Relaxed structures: In2AlNSb2

Biaxial strain was applied to In2AlNSb2 in the (001) plane. Positive strain is tensile. Indices refer to the conventional cell of the ordered crystal (I-4m2). The atoms and the rest of the lattice relaxed, so that the only stress is the imposed one.

In2AlNSb2 (I-4m2), relaxed in LAK (VASP):
{"group": "I-4m2", "cell": {"a": 4.244, "c": 17.982}, "sites": [["Al", "2a", 0, 0, 0], ["In", "4e", 0, 0, 0.3074], ["N", "2c", 0, 0.5, 0.25], ["Sb", "4f", 0, 0.5, 0.5888]]}

In2AlNSb2 (I-4m2), -1% biaxial strain in the (001) plane, relaxed in PBEsol (VASP):
{"group": "I-4m2", "cell": {"a": 4.081, "c": 18.258}, "sites": [["Al", "2a", 0, 0, 0], ["In", "4e", 0, 0, 0.3049], ["N", "2c", 0, 0.5, 0.25], ["Sb", "4f", 0, 0.5, 0.5894]]}

In2AlNSb2 (I-4m2), -1% biaxial strain in the (001) plane, relaxed in LAK (VASP):
{"group": "I-4m2", "cell": {"a": 4.202, "c": 18.207}, "sites": [["Al", "2a", 0, 0, 0], ["In", "4e", 0, 0, 0.3078], ["N", "2c", 0, 0.5, 0.25], ["Sb", "4f", 0, 0.5, 0.5885]]}

In2AlNSb2 (I-4m2), -2% biaxial strain in the (001) plane, relaxed in PBEsol (VASP):
{"group": "I-4m2", "cell": {"a": 4.039, "c": 18.579}, "sites": [["Al", "2a", 0, 0, 0], ["In", "4e", 0, 0, 0.3048], ["N", "2c", 0, 0.5, 0.25], ["Sb", "4f", 0, 0.5, 0.589]]}

In2AlNSb2 (I-4m2), -2% biaxial strain in the (001) plane, relaxed in LAK (VASP):
{"group": "I-4m2", "cell": {"a": 4.159, "c": 18.418}, "sites": [["Al", "2a", 0, 0, 0], ["In", "4e", 0, 0, 0.3079], ["N", "2c", 0, 0.5, 0.25], ["Sb", "4f", 0, 0.5, 0.5882]]}

In2AlNSb2 (I-4m2), -3% biaxial strain in the (001) plane, relaxed in PBEsol (VASP):
{"group": "I-4m2", "cell": {"a": 3.998, "c": 18.825}, "sites": [["Al", "2a", 0, 0, 0], ["In", "4e", 0, 0, 0.305], ["N", "2c", 0, 0.5, 0.25], ["Sb", "4f", 0, 0.5, 0.5888]]}

In2AlNSb2 (I-4m2), -3% biaxial strain in the (001) plane, relaxed in LAK (VASP):
{"group": "I-4m2", "cell": {"a": 4.117, "c": 18.638}, "sites": [["Al", "2a", 0, 0, 0], ["In", "4e", 0, 0, 0.3078], ["N", "2c", 0, 0.5, 0.25], ["Sb", "4f", 0, 0.5, 0.588]]}

In2AlNSb2 (I-4m2), -3% biaxial strain in the (001) plane, other dimensions held, relaxed in PBEsol (VASP):
{"group": "I-4m2", "cell": {"a": 3.998, "c": 17.954}, "sites": [["Al", "2a", 0, 0, 0], ["In", "4e", 0, 0, 0.3046], ["N", "2c", 0, 0.5, 0.25], ["Sb", "4f", 0, 0.5, 0.5896]]}

In2AlNSb2 (I-4m2), -3% biaxial strain in the (001) plane, other dimensions held, relaxed in LAK (VASP):
{"group": "I-4m2", "cell": {"a": 4.117, "c": 17.982}, "sites": [["Al", "2a", 0, 0, 0], ["In", "4e", 0, 0, 0.3069], ["N", "2c", 0, 0.5, 0.25], ["Sb", "4f", 0, 0.5, 0.5887]]}
